Monoclinic Lu2PCl2Br from first principles

Lu2PCl2Br was derived from Sc2PCl2Br (P2/m; itself made from GaTeCl by substitution) by replacing Sc by Lu.

Method
PBE+D3(BJ): plane-wave DFT, gave the structure
HSE06: hybrid DFT, at the PBE+D3(BJ) geometry
PET-OMat-S+D3(BJ): machine-learned potential, relaxed for itself

Computing times, on virtual CPUs of a shared Intel Xeon (Granite Rapids) server
Method | k-points | One run
PBE+D3(BJ) | 5×7×2 | 2.5 min on 1 CPU
HSE06 | 3×4×1 | 6.2 min on 1 CPU
PET-OMat-S+D3(BJ) | n/a | under 1 s on 1 CPU
One run is the wall time to compute the 12-atom cell from scratch, at fixed geometry with those k-points, plus any analysis of its bands, orbitals and charges, which differs between methods.

A machine-learned potential finds that this structure, once disturbed, distorts and gains at least 214 meV per atom. The formation energy's elemental references include the Br2 molecule and orthorhombic P.

Structure
The crystal is monoclinic (P2/m). Its primitive cell in extended XYZ format, in Å:
12
Lattice="6.0379 0 0.1506 0 4.3735 0 0.3601 0 13.7551" pbc="T T T"
P 5.209 0 11.121
P 1.189 0 2.785
Cl 1.897 2.187 12.964
Cl 4.694 0 7.522
Cl 4.501 2.187 0.942
Cl 1.704 0 6.384
Lu 2.039 2.187 1.749
Lu 0.663 0 8.905
Lu 5.735 0 5.001
Lu 4.359 2.187 12.156
Br 2.256 2.187 9.343
Br 4.142 2.187 4.562

Stability
At 0 K, PBE+D3(BJ) finds it unstable, with imaginary vibration at the zone centre (down to 53i cm⁻¹).

Properties
Property | PBE+D3(BJ) | HSE06 | PET-OMat-S+D3(BJ)
Band gap (eV) | 1.82 | 2.61 | n/a
Formation energy (eV/atom) | −1.606 | n/a | −1.730
Volume per atom (Å³) | 30.25 | n/a | 29.98
Harmonic-mean electron mass (m_e) | 0.846 | n/a | n/a

In PBE+D3(BJ) the gap is indirect. r2SCAN+rVV10 in a DFT program has no result, as its relaxation didn't settle in 14 steps.